FeCoPt4Ni4 (P4mm)

The starting structure is that of NiPt (P4/mmm), with 1/5 of the Pt replaced by Fe and 1/5 of the Ni replaced by Co in one ordered arrangement.

Method
The geometry is from r2SCAN (our DFT code, 500 eV cutoff) under symmetry constraints. Single-point runs followed with the hybrid HSE06 (our DFT code). Values from PBEsol (our DFT code) follow a separate relaxation.

Computing times, on virtual CPUs of a shared AMD EPYC server
Method | k-points | One run
r2SCAN (our DFT code) | 11×11×2 | 76 s on 4 CPUs
r2SCAN (VASP) | 11×11×2 | not given
PBEsol (our DFT code) | 11×11×2 | 94 s on 2 CPUs
r2SCAN (our DFT code, second run) | 11×11×2 | 2.9 min on 1 CPU
HSE06 (our DFT code) | 10×10×2 | 94 s on 12 CPUs
HISS (our DFT code) | 10×10×2 | 1.8 min on 12 CPUs
One run is the wall time to compute the 10-atom cell from scratch, at fixed geometry with those k-points, plus any analysis of its bands, orbitals and charges, which differs between methods.

r2SCAN tends to overstate a metal's moments. HSE06 tends to make a metal's bands too wide and its moments too large, so a GGA is often nearer to measurement. The density of states is a broadened average over interpolated bands, and can be 20% or more from the value at the Fermi level itself. Bulk FeCoPt4Ni4 was computed with parallel spins. At its relaxed geometry under PBEsol, the lower of two antiparallel starts ends within 15 meV per magnetic atom, so the true order is left open.

Structure
The crystal is tetragonal (P4mm). Its primitive cell in extended XYZ format, in Å:
10
Lattice="2.699 0 0 0 2.699 0 0 0 17.5904" pbc="T T T"
Fe 0 0 7.018
Co 1.35 1.35 12.216
Ni 1.35 1.35 1.858
Ni 1.35 1.35 5.48
Ni 1.35 1.35 8.557
Ni 1.35 1.35 15.866
Pt 0 0 0.071
Pt 0 0 3.636
Pt 0 0 10.408
Pt 0 0 14.046

Stability
At 0 K, PBEsol finds no imaginary vibration at the zone centre.

Properties
Formation energy (eV/atom): r2SCAN gives −0.130, PBEsol gives −0.072
Spin moment per atom (μB): r2SCAN gives 0.98, HSE06 gives 1.07, PBEsol gives 0.84
Volume per atom (Å³): r2SCAN gives 12.81, PBEsol gives 12.51
Bulk modulus (GPa): PBEsol gives 246
Density of states at E_F (states/eV per atom): r2SCAN gives 0.85, HSE06 gives 0.36, PBEsol gives 1.23

It has no band gap in r2SCAN, and the states at the Fermi level are mainly Ni d and Pt d. It has none in HSE06 or HISS either.